Crystal record: GeInBiSe (P3m1)

This crystal was modelled from GeGaSbSe (P3m1) by replacing Sb by Bi, then replacing Ga by In.

The geometry is from HSE06+D3 (VASP, 500 eV cutoff) under symmetry constraints. Single-point runs followed with RPA@r2SCAN (VASP). Values from r2SCAN+D3(BJ) (VASP) follow a separate relaxation.

Computing times, on virtual CPUs of a shared Intel Xeon server
Method | k-points | One run
HSE06+D3 (VASP) | 4×4×2 | not given
r2SCAN+D3(BJ) (VASP) | 8×8×4 | not given
r2SCAN+D3(BJ) (GPAW) | 8×8×4 | 2.5 min on 2 CPUs
TM (VASP) | 8×8×4 | not given
B3LYP (VASP) | 5×5×2 | not given
RPA@r2SCAN (VASP) | n/a | not given
One run is the wall time to compute the 4-atom cell from scratch, at fixed geometry with those k-points, plus any analysis of its bands, orbitals and charges, which differs between methods. Semilocal runs correct the energies, forces and stresses of HSE06+D3 (VASP) for a coarse k-mesh, and a single run's time leaves them out. The RPA's time for a cell covers about twenty starts of its program, on the primitive cell and several k-meshes, which count as one run.

Spin-orbit coupling is left out of the properties listed below, though the crystal holds Bi. The RPA's numerical error is about 5 meV per atom in a crystal with a clear gap and 15 in one without, or at times three times that, so it doesn't resolve smaller differences. HSE06+D3 (VASP): In tests on layered crystals, this functional mostly had a layer's own lattice within 1%, but put the layers 2 to 3% too far apart. The HSE06+D3 k-mesh is coarse, which can put its gap about 0.05 eV off. A review of the runs doubts the band gap from r2SCAN+D3(BJ) (GPAW), TM (VASP) and B3LYP (VASP), as the result may owe much to the strain of another method's geometry.

data_GeInBiSe
_symmetry_space_group_name_H-M 'P3m1'
_symmetry_Int_Tables_number 156
_cell_length_a 4.16
_cell_length_b 4.16
_cell_length_c 8.193
_cell_angle_alpha 90
_cell_angle_beta 90
_cell_angle_gamma 120
loop_
_atom_site_label
_atom_site_fract_x
_atom_site_fract_y
_atom_site_fract_z
In1 0 0 0.9889
Ge1 0 0 0.3068
Se1 0.3333 0.6667 0.8449
Bi1 0.6667 0.3333 0.463

At 0 K, the machine-learned potential MACE-MPA-0+D3(BJ) finds no imaginary vibration in a supercell of 16 atoms.

Property | Method and value
Band gap (eV) | HSE06+D3 gives 0.60, r2SCAN+D3(BJ) gives 0.43
Formation energy (eV/atom) | r2SCAN+D3(BJ) gives −0.247, RPA@r2SCAN gives −0.212
Volume per atom (Å³) | HSE06+D3 gives 30.70, r2SCAN+D3(BJ) gives 30.41
Harmonic-mean hole mass (m_e) | r2SCAN+D3(BJ) gives 0.22

In HSE06+D3 the gap is indirect. Rev-vdW-DF2 in the program Quantum ESPRESSO disagrees on the band gap, giving 0.02 eV. The hybrid B3LYP in the program VASP disagrees on the band gap, giving 0.92 eV.